Relaxed structures: HfZrO4

One point defect at a time was put into HfZrO4: O vacancy (site 5 of 5); Zr vacancy; Hf-on-Zr antisite. The perfect cell has 48 atoms. Its lattice was held, and the atoms relaxed.

A neutral O vacancy (site 5 of 5) in HfZrO4 (I41md), 48-atom cell, relaxed in HSE06 (doubtful: the result may have an error that comes from the set-up or the analysis):
47
Lattice="0 7.1648 0 7.1648 0 0 0 0 -10.3847" pbc="T T T"
Zr 3.57 1.765 -10.375
Hf 7.127 1.769 -10.356
Zr 3.552 5.35 -10.378
O 1.776 1.758 -9.407
O 5.372 5.323 -9.376
O 5.361 1.78 -9.316
O 1.776 5.345 -9.341
O 3.564 3.57 -8.804
O 7.16 3.559 -8.807
O 3.577 7.132 -8.815
O 7.146 7.139 -8.819
Zr 1.779 0.003 -7.786
Zr 5.36 0.016 -7.763
Hf 1.779 3.603 -7.773
Hf 5.36 3.597 -7.791
O 1.792 1.797 -6.755
O 1.795 5.384 -6.762
O 5.352 5.375 -6.758
O 5.36 1.813 -6.731
O 3.586 0.02 -6.211
O 7.154 0.019 -6.217
O 0.015 3.6 -6.213
O 3.56 3.595 -6.205
Zr 0.011 1.808 -5.173
Hf 3.59 1.804 -5.179
Zr 0.022 5.394 -5.171
Hf 3.588 5.39 -5.183
O 5.381 5.397 -4.151
O 1.804 5.517 -4.194
O 1.804 1.802 -4.105
O 5.378 1.845 -4.146
O 3.619 0.045 -3.615
O 7.151 0.048 -3.61
O 0.022 3.61 -3.613
O 3.584 3.62 -3.616
Zr 5.388 3.565 -2.615
Hf 1.806 7.154 -2.575
Hf 5.385 7.16 -2.607
Zr 1.81 3.465 -2.526
O 1.777 5.341 -1.567
O 5.414 5.375 -1.557
O 5.387 1.767 -1.536
O 0.11 0.014 -1.026
O 0.072 3.524 -1.019
O 3.528 3.544 -1.027
O 3.494 7.153 -1.036
Hf 0.013 5.353 -0.022

A neutral O vacancy (site 5 of 5) in HfZrO4 (I41md), 48-atom cell, relaxed in PBEsol (doubtful: the result may have an error that comes from the set-up or the analysis):
47
Lattice="0 7.1515 0 7.1515 0 0 0 0 -10.3427" pbc="T T T"
Zr 3.569 1.763 -10.328
Hf 7.118 1.766 -10.32
Zr 3.55 5.345 -10.34
O 1.771 1.772 -9.36
O 5.362 1.785 -9.264
O 1.776 5.34 -9.294
O 5.365 5.326 -9.324
O 3.564 3.568 -8.776
O 7.148 3.569 -8.78
O 3.572 7.129 -8.793
O 7.138 7.126 -8.797
Hf 5.356 3.587 -7.755
Zr 1.779 7.151 -7.752
Zr 5.355 0.011 -7.736
Hf 1.78 3.591 -7.748
O 1.791 1.798 -6.716
O 5.349 1.806 -6.691
O 1.794 5.365 -6.724
O 5.343 5.364 -6.717
O 3.572 0.016 -6.195
O 7.147 0.016 -6.206
O 0.006 3.589 -6.201
O 3.559 3.585 -6.189
Zr 0.006 1.802 -5.152
Hf 3.578 1.798 -5.159
Zr 0.016 5.379 -5.151
Hf 3.577 5.376 -5.162
O 1.798 5.508 -4.163
O 1.799 1.788 -4.073
O 5.36 1.84 -4.116
O 5.364 5.375 -4.122
O 3.612 0.038 -3.612
O 7.129 0.042 -3.605
O 0.022 3.599 -3.609
O 3.569 3.611 -3.614
Zr 5.371 3.56 -2.6
Hf 1.798 7.136 -2.57
Hf 5.368 7.15 -2.597
Zr 1.802 3.456 -2.518
O 1.775 5.326 -1.557
O 5.38 1.757 -1.517
O 5.402 5.375 -1.538
O 0.128 0.016 -1.029
O 0.065 3.522 -1.023
O 3.532 3.539 -1.036
O 3.475 7.146 -1.045
Hf 0.016 5.347 -0.017

A neutral O vacancy (site 5 of 5) in HfZrO4 (I41md), 48-atom cell, relaxed in r2SCAN (doubtful: the result may have an error that comes from the set-up or the analysis):
47
Lattice="0 7.1781 0 7.1781 0 0 0 0 -10.4306" pbc="T T T"
Zr 3.577 1.766 -10.42
Hf 7.14 1.771 -10.402
Zr 3.561 5.361 -10.424
O 1.776 1.769 -9.458
O 5.376 1.784 -9.366
O 1.775 5.347 -9.394
O 5.389 5.33 -9.429
O 7.16 7.151 -8.853
O 3.573 3.578 -8.828
O 7.173 3.563 -8.831
O 3.583 7.143 -8.85
Zr 1.781 0.002 -7.82
Zr 5.372 0.015 -7.797
Hf 1.783 3.608 -7.81
Hf 5.374 3.602 -7.828
O 1.796 1.802 -6.795
O 5.363 1.821 -6.771
O 1.799 5.389 -6.802
O 5.355 5.378 -6.798
O 3.592 0.018 -6.224
O 7.162 0.018 -6.238
O 0.013 3.605 -6.234
O 3.559 3.6 -6.217
Zr 0.009 1.812 -5.194
Hf 3.594 1.805 -5.204
Zr 0.02 5.401 -5.193
Hf 3.593 5.395 -5.207
O 5.38 1.85 -4.174
O 5.384 5.414 -4.18
O 1.809 5.54 -4.221
O 1.81 1.805 -4.131
O 3.624 0.049 -3.619
O 7.162 0.052 -3.611
O 0.021 3.619 -3.621
O 3.588 3.635 -3.626
Zr 5.393 3.571 -2.621
Hf 1.808 7.162 -2.587
Hf 5.39 7.173 -2.624
Zr 1.813 3.465 -2.539
O 5.406 1.762 -1.551
O 1.78 5.349 -1.587
O 5.434 5.394 -1.573
O 0.132 0.016 -1.016
O 0.071 3.53 -1.009
O 3.548 3.551 -1.027
O 3.495 7.166 -1.038
Hf 0.016 5.366 -0.026

A neutral Zr vacancy in HfZrO4 (I41md), 48-atom cell, spin-polarized, relaxed in HSE06 (doubtful: the result may have an error that comes from the set-up or the analysis):
47
Lattice="0 7.1648 0 7.1648 0 0 0 0 -10.3847" pbc="T T T"
Hf 0 1.795 -10.382
Hf 0 5.373 -10.353
Zr 3.582 5.37 -10.371
O 1.776 1.794 -9.354
O 5.389 1.794 -9.354
O 1.8 5.358 -9.314
O 5.364 5.358 -9.314
O 3.582 0.004 -8.848
O 0 3.589 -8.803
O 3.582 3.567 -8.85
O 0 7.144 -8.806
Zr 1.804 0.014 -7.781
Zr 5.361 0.014 -7.781
Hf 1.803 3.567 -7.791
Hf 5.362 3.567 -7.791
O 2.029 1.791 -6.8
O 5.136 1.791 -6.8
O 1.598 5.366 -6.711
O 5.567 5.366 -6.711
O 0 0.025 -6.279
O 0 3.555 -6.285
O 3.582 3.691 -6.282
O 3.582 7.048 -6.26
Hf 3.582 1.783 -5.328
Hf 3.582 5.356 -5.189
Zr 0 5.381 -5.033
O 1.773 1.773 -4.097
O 5.392 1.773 -4.097
O 1.914 5.404 -4.086
O 5.251 5.404 -4.086
O 3.582 3.412 -3.667
O 3.582 0.247 -3.635
O 0 3.816 -3.576
O 0 6.932 -3.561
Zr 1.78 3.596 -2.58
Zr 5.385 3.596 -2.58
Hf 1.775 7.151 -2.58
Hf 5.39 7.151 -2.58
O 1.791 1.791 -1.565
O 5.374 1.791 -1.565
O 1.774 5.376 -1.513
O 5.391 5.376 -1.513
O 3.582 3.591 -1.057
O 3.582 7.15 -1.052
O 0 0.011 -1.01
O 0 3.574 -1.009
Zr 3.582 1.79 -0.012

A neutral Zr vacancy in HfZrO4 (I41md), 48-atom cell, spin-polarized, relaxed in PBEsol (doubtful: the result may have an error that comes from the set-up or the analysis):
47
Lattice="0 7.1515 0 7.1515 0 0 0 0 -10.3427" pbc="T T T"
Hf 0 1.788 -10.338
Zr 3.576 1.782 -10.328
Hf 0 5.357 -10.337
Zr 3.576 5.358 -10.327
O 1.761 1.794 -9.277
O 5.39 1.794 -9.277
O 1.791 5.346 -9.28
O 5.36 5.346 -9.28
O 3.576 0.017 -8.803
O 3.576 3.547 -8.803
O 0 3.589 -8.815
O 0 7.129 -8.834
Hf 1.78 3.549 -7.752
Hf 5.371 3.549 -7.752
Zr 1.776 0.019 -7.74
Zr 5.376 0.019 -7.74
O 1.975 1.789 -6.726
O 5.177 1.789 -6.726
O 1.695 5.349 -6.686
O 5.457 5.349 -6.686
O 0 3.618 -6.324
O 0 7.112 -6.322
O 3.576 3.647 -6.245
O 3.576 7.065 -6.216
Hf 3.576 1.775 -5.252
Hf 3.576 5.336 -5.172
Zr 0 5.389 -5.082
O 1.882 5.417 -4.086
O 5.269 5.417 -4.086
O 1.835 1.76 -4.015
O 5.316 1.76 -4.015
O 3.576 3.511 -3.656
O 3.576 0.185 -3.613
O 0 3.754 -3.611
O 0 6.974 -3.584
Hf 1.753 0.002 -2.57
Hf 5.398 0.002 -2.57
Zr 1.776 3.564 -2.58
Zr 5.375 3.564 -2.58
O 1.79 1.785 -1.504
O 5.361 1.785 -1.504
O 1.753 5.364 -1.517
O 5.398 5.364 -1.517
O 3.576 3.579 -1.055
O 0 0.016 -1.046
O 0 3.555 -1.037
O 3.576 7.136 -1.044

A neutral Zr vacancy in HfZrO4 (I41md), 48-atom cell, spin-polarized, relaxed in r2SCAN (doubtful: the result may have an error that comes from the set-up or the analysis):
47
Lattice="0 7.1781 0 7.1781 0 0 0 0 -10.4306" pbc="T T T"
Hf 0 1.796 -10.429
Hf 0 5.38 -10.406
Zr 3.589 5.375 -10.417
O 1.778 1.8 -9.399
O 5.4 1.8 -9.399
O 1.793 5.362 -9.374
O 5.386 5.362 -9.374
O 3.589 3.581 -8.866
O 3.589 7.173 -8.869
O 0 3.584 -8.831
O 0 7.165 -8.845
Zr 1.8 0.019 -7.808
Zr 5.379 0.019 -7.808
Hf 1.8 3.572 -7.821
Hf 5.378 3.572 -7.821
O 2.026 1.8 -6.83
O 5.152 1.8 -6.83
O 1.621 5.372 -6.756
O 5.557 5.372 -6.756
O 0 0.015 -6.305
O 0 3.577 -6.312
O 3.589 3.689 -6.291
O 3.589 7.072 -6.261
Hf 3.589 1.788 -5.336
Hf 3.589 5.362 -5.215
Zr 0 5.397 -5.075
O 1.796 1.761 -4.121
O 5.382 1.761 -4.121
O 1.914 5.433 -4.125
O 5.265 5.433 -4.125
O 3.589 3.452 -3.677
O 3.589 0.258 -3.627
O 0 3.81 -3.598
O 0 6.954 -3.567
Zr 1.785 3.591 -2.598
Zr 5.393 3.591 -2.598
Hf 1.772 7.167 -2.594
Hf 5.406 7.167 -2.594
O 1.776 1.789 -1.574
O 5.402 1.789 -1.574
O 1.783 5.385 -1.542
O 5.395 5.385 -1.542
O 3.589 3.585 -1.051
O 0 0.003 -1.006
O 0 3.582 -1.002
O 3.589 7.168 -1.042
Zr 3.589 1.788 -0.002

A neutral Hf-on-Zr antisite in HfZrO4 (I41md), 48-atom cell, relaxed in HSE06:
48
Lattice="0 7.1648 0 7.1648 0 0 0 0 -10.3847" pbc="T T T"
Hf 0 1.791 -10.379
Zr 3.582 1.791 -10.371
Hf 0 5.374 -10.38
Zr 3.582 5.374 -10.372
O 1.787 1.8 -9.344
O 5.378 1.8 -9.344
O 1.788 5.364 -9.345
O 5.376 5.364 -9.345
O 3.582 0.002 -8.811
O 0 3.585 -8.808
O 3.582 3.58 -8.804
O 0 7.162 -8.815
Zr 1.79 0.001 -7.775
Zr 5.374 0.001 -7.775
Hf 1.79 3.581 -7.782
Hf 5.374 3.581 -7.782
O 1.792 1.795 -6.746
O 5.373 1.795 -6.746
O 1.799 5.37 -6.749
O 5.366 5.37 -6.749
O 0 0.002 -6.214
O 3.582 0.001 -6.209
O 0 3.58 -6.216
O 3.582 3.581 -6.211
Hf 0 1.791 -5.179
Hf 3.582 1.791 -5.183
Zr 0 5.373 -5.183
Hf 3.582 5.374 -5.187
O 1.792 1.782 -4.155
O 5.372 1.782 -4.155
O 1.794 5.383 -4.153
O 5.371 5.383 -4.153
O 0 0.008 -3.616
O 3.582 0.001 -3.615
O 0 3.574 -3.623
O 3.582 3.581 -3.622
Hf 1.79 0.001 -2.591
Hf 5.374 0.001 -2.591
Zr 1.79 3.582 -2.584
Zr 5.374 3.582 -2.584
O 1.784 1.788 -1.556
O 5.381 1.788 -1.556
O 1.78 5.377 -1.557
O 5.385 5.377 -1.557
O 0 0.001 -1.02
O 0 3.581 -1.018
O 3.582 3.583 -1.024
O 3.582 7.164 -1.026

A neutral Hf-on-Zr antisite in HfZrO4 (I41md), 48-atom cell, relaxed in PBEsol:
48
Lattice="0 7.1515 0 7.1515 0 0 0 0 -10.3427" pbc="T T T"
Hf 0 1.787 -10.338
Zr 3.576 1.787 -10.33
Hf 0 5.365 -10.338
Zr 3.576 5.365 -10.329
O 1.78 1.798 -9.295
O 5.371 1.798 -9.295
O 1.783 5.353 -9.296
O 5.369 5.353 -9.296
O 3.576 0.003 -8.789
O 0 3.578 -8.781
O 3.576 3.573 -8.777
O 0 7.149 -8.792
Hf 1.787 3.575 -7.751
Hf 5.365 3.575 -7.751
Zr 1.786 0.001 -7.743
Zr 5.365 0.001 -7.743
O 1.796 1.794 -6.708
O 5.356 1.794 -6.708
O 1.791 5.357 -6.71
O 5.361 5.357 -6.71
O 0 0.008 -6.199
O 0 3.568 -6.202
O 3.576 3.577 -6.195
O 3.576 7.15 -6.193
Hf 0 1.788 -5.158
Hf 3.576 1.788 -5.162
Zr 0 5.363 -5.162
Hf 3.576 5.363 -5.166
O 1.786 1.777 -4.129
O 5.365 1.777 -4.129
O 1.796 5.374 -4.124
O 5.356 5.374 -4.124
O 0 0.003 -3.609
O 3.576 0.008 -3.61
O 0 3.572 -3.621
O 3.576 3.568 -3.622
Hf 1.788 0.001 -2.581
Hf 5.364 0.001 -2.581
Zr 1.788 3.575 -2.573
Zr 5.364 3.575 -2.573
O 1.78 1.782 -1.539
O 5.372 1.782 -1.539
O 1.775 5.37 -1.54
O 5.377 5.37 -1.54
O 0 0.002 -1.024
O 0 3.575 -1.022
O 3.576 3.577 -1.033
O 3.576 7.15 -1.036

A neutral Hf-on-Zr antisite in HfZrO4 (I41md), 48-atom cell, relaxed in r2SCAN:
48
Lattice="0 7.1781 0 7.1781 0 0 0 0 -10.4306" pbc="T T T"
Hf 0 1.793 -10.427
Zr 3.589 1.793 -10.417
Hf 0 5.385 -10.426
Zr 3.589 5.385 -10.416
O 1.785 1.808 -9.397
O 5.393 1.808 -9.397
O 1.787 5.37 -9.397
O 5.391 5.37 -9.397
O 3.589 0.002 -8.843
O 0 3.591 -8.83
O 3.589 3.587 -8.827
O 0 7.176 -8.846
Zr 1.792 0.002 -7.807
Zr 5.386 0.002 -7.807
Hf 1.792 3.588 -7.818
Hf 5.386 3.588 -7.818
O 1.805 1.803 -6.787
O 5.373 1.803 -6.787
O 1.798 5.375 -6.789
O 5.38 5.375 -6.789
O 0 0.01 -6.229
O 0 3.579 -6.232
O 3.589 3.591 -6.224
O 3.589 7.176 -6.221
Hf 0 1.796 -5.2
Hf 3.589 1.796 -5.206
Zr 0 5.382 -5.206
Hf 3.589 5.382 -5.212
O 1.792 1.781 -4.189
O 5.386 1.781 -4.189
O 1.805 5.397 -4.182
O 5.373 5.397 -4.182
O 0 0.003 -3.616
O 3.589 0.011 -3.617
O 0 3.585 -3.632
O 3.589 3.579 -3.633
Hf 1.795 0.001 -2.605
Hf 5.384 0.001 -2.605
Zr 1.795 3.588 -2.595
Zr 5.383 3.588 -2.595
O 1.783 1.787 -1.575
O 5.395 1.787 -1.575
O 1.779 5.392 -1.576
O 5.399 5.392 -1.576
O 0 0.001 -1.009
O 0 3.588 -1.006
O 3.589 3.59 -1.021
O 3.589 7.177 -1.024
